Relaxed structures: CoFe2O4

Hydrostatic pressure was applied to CoFe2O4. The atoms and the lattice relaxed at each pressure.

CoFe2O4 (Fd-3m), at 5 GPa, spin-polarized, relaxed in PBEsol (GPAW):
{"group": "Fd-3m", "origin": 2, "cell": {"a": 7.993}, "sites": [["Co", "8a", 0.125, 0.125, 0.125], ["Fe", "16d", 0, 0, 0.5], ["O", "32e", 0.0104, 0.0104, 0.7396]]}

CoFe2O4 (Fd-3m), at 10 GPa, spin-polarized, relaxed in PBEsol (GPAW):
{"group": "Fd-3m", "origin": 2, "cell": {"a": 7.945}, "sites": [["Co", "8a", 0.125, 0.125, 0.125], ["Fe", "16d", 0, 0, 0.5], ["O", "32e", 0.0102, 0.0102, 0.7398]]}

CoFe2O4 (Fd-3m), at 20 GPa, spin-polarized, relaxed in PBEsol (GPAW):
{"group": "Fd-3m", "origin": 2, "cell": {"a": 7.859}, "sites": [["Co", "8a", 0.125, 0.125, 0.125], ["Fe", "16d", 0, 0, 0.5], ["O", "32e", 0.0097, 0.0097, 0.7403]]}
